Computed properties of BeZn2S3 (P3m1)

BeZn2S3 was derived from HgZn2S3 (P3m1; itself made from ZnS by substitution) by replacing Hg by Be.

Method
PBEsol: plane-wave DFT (VASP), gave the structure
GLLB-SC: DFT with a model potential (GPAW), at the PBEsol geometry
PET-OMAD-S: machine-learned potential, relaxed for itself

Computing times, on virtual CPUs of a shared server
Method | k-points | One run
PBEsol (VASP) | 8×8×3 | not given
GLLB-SC (GPAW) | 8×8×3 | 40 s on 2 CPUs
PET-OMAD-S | n/a | under 1 s on 1 CPU
One run is the wall time to compute the 6-atom cell from scratch, at fixed geometry with those k-points, plus any analysis of its bands, orbitals and charges, which differs between methods.

The formation energy's elemental references include the S8 molecule. The thermal expansion is from quasi-harmonic theory to first order, for the perfect crystal. Against 85 measured crystals, PBEsol's mean coefficient was typically 8% off in insulators and 12% in metals, mostly too low, and one time in ten a quarter off or more. The phonons were computed in supercells, with k-meshes of their own. The learned potential's expansion is only a rough guide: typically 10% off PBEsol's, and at times a third or more.

Structure
The crystal is trigonal, P3m1 (No. 156), with a = 3.670 Å, c = 9.028 Å. Its sites are S 1a (0, 0, 0.768), 1c (2/3, 1/3, 0.419), 1b (1/3, 2/3, 0.067); Zn 1c (2/3, 1/3, 0.674), 1b (1/3, 2/3, 0.323); Be 1a (0, 0, 0.999).

Properties
Method | Band gap (eV) | Formation energy (eV/atom) | Volume per atom (Å³) | Mean linear thermal expansion coefficient at 300 K (10⁻⁶/K)
PBEsol | 2.75 | −0.867 | 17.55 | 6.45
GLLB-SC | 4.60 | n/a | n/a | n/a
PET-OMAD-S | n/a | −0.884 | 17.53 | 6.85

In PBEsol the gap is direct; the valence edge is mainly S p; the conduction edge is mainly S s and Zn s.

Stability
At 0 K, PBEsol finds no imaginary vibration at the zone centre.